Relaxed structures: Al3GaP4S12Se4

In Al3GaP4S12Se4, every Ga atom was replaced by Sc or In. Each began in the structure of Al3GaP4S12Se4, and the atoms and the lattice relaxed within its symmetry.

ScAl3P4S12Se4 (P1), relaxed in PBEsol (VASP):
24
Lattice="0.1302 -8.4185 -0.0667 8.4215 0.0053 -0.0175 -4.171 4.1166 7.8585" pbc="T T T"
Sc 0.693 -0.007 0.026
S 5.295 -2.089 0.087
S 1.029 -5.949 0.192
Se 3.001 0.363 1.745
Se 7.385 -3.993 1.842
P 6.367 -2.013 1.848
P 2.16 -6.02 1.87
S -0.939 -0.324 1.915
S 3.388 -4.393 1.999
S 5.224 -2.082 3.568
S 1.176 -6.177 3.679
Al 4.195 -0.093 3.839
Al 0.042 -4.221 3.983
S 5.231 1.923 4.039
S 1.008 -2.188 4.195
Se -0.804 0.095 5.631
Se 3.413 -4.009 5.771
S 3.147 -0.329 5.827
P -2.144 1.835 5.836
S -1.152 -4.678 5.927
P 2.219 -2.175 5.876
S -3.248 1.666 7.525
S 1.214 -2.138 7.667
Al 0.226 -0.074 7.813

Al3InP4S12Se4 (P1), relaxed in PBEsol (VASP):
24
Lattice="0.1433 -7.9753 -0.0016 8.8251 0 -0.0038 -4.3629 3.8412 7.9694" pbc="T T T"
Al 4.525 -3.987 0
S 1.308 -5.791 0.211
S 5.542 -1.955 0.252
Se 7.821 -3.831 1.867
Se 3.358 0.159 1.859
P 2.366 -5.906 1.956
S 3.488 -4.184 2.025
P 6.607 -1.977 2.022
S 7.618 -0.206 2.15
S 1.265 -6.025 3.694
S 5.523 -2.094 3.766
Al 0.122 -4.064 3.984
Al 4.46 -0.085 3.989
S 1.122 -2.022 4.181
S 5.521 1.922 4.255
Se 3.384 -3.943 5.698
Se -0.89 0.041 5.806
P 2.256 -2.054 5.904
S -0.969 -4.306 5.973
S 3.341 -0.305 5.962
P -2.128 1.873 5.958
S 1.25 -2.142 7.697
S -3.104 1.697 7.742
In -4.359 3.835 7.966

Al3InP4S12Se4 (P1), held on the lattice of Al3GaP4S12Se4, relaxed in r2SCAN (VASP):
24
Lattice="0.1526 -8.0253 -0.0011 8.8487 -0.0098 0.0016 -4.3738 3.8697 8.0245" pbc="T T T"
Al 4.549 -4.012 0.003
S 1.334 -5.852 0.224
S 5.581 -2 0.272
Se 7.821 -3.855 1.934
Se 3.346 0.175 1.916
P 2.378 -5.94 1.968
S 3.507 -4.234 2.014
P 6.628 -1.996 2.043
S 7.65 -0.242 2.151
S 1.275 -6.026 3.696
S 5.54 -2.077 3.775
Al 0.123 -4.085 4.015
Al 4.469 -0.085 4.019
S 1.145 -2.067 4.223
S 5.557 1.893 4.299
Se 3.389 -3.955 5.776
P 2.268 -2.071 5.943
Se -0.896 0.059 5.889
S -0.966 -4.357 5.993
S 3.35 -0.331 5.979
P -2.133 1.882 5.997
S 1.265 -2.127 7.729
S -3.114 1.733 7.769
In -4.369 3.866 8.019

Al3InP4S12Se4 (P1), held on the lattice of Al3GaP4S12Se4, relaxed in PBEsol (VASP):
24
Lattice="0.1425 -7.9123 -0.0001 8.7696 -0.0001 0.0002 -4.3318 3.8095 7.9062" pbc="T T T"
Al 4.496 -3.955 0.004
S 1.302 -5.728 0.194
S 5.508 -1.922 0.24
Se 7.777 -3.812 1.84
Se 3.341 0.144 1.829
P 2.352 -5.86 1.942
S 3.469 -4.139 2.031
P 6.568 -1.959 2.01
S 7.576 -0.189 2.156
S 1.248 -6.002 3.674
S 5.489 -2.093 3.753
Al 0.122 -4.034 3.956
Al 4.433 -0.083 3.961
S 1.121 -1.995 4.134
S 5.485 1.926 4.215
Se 3.37 -3.928 5.64
Se -0.876 0.031 5.744
S -0.96 -4.257 5.948
P 2.246 -2.041 5.862
S 3.325 -0.292 5.937
P -2.112 1.859 5.914
S 1.239 -2.147 7.65
S -3.089 1.662 7.694
In -4.328 3.804 7.903
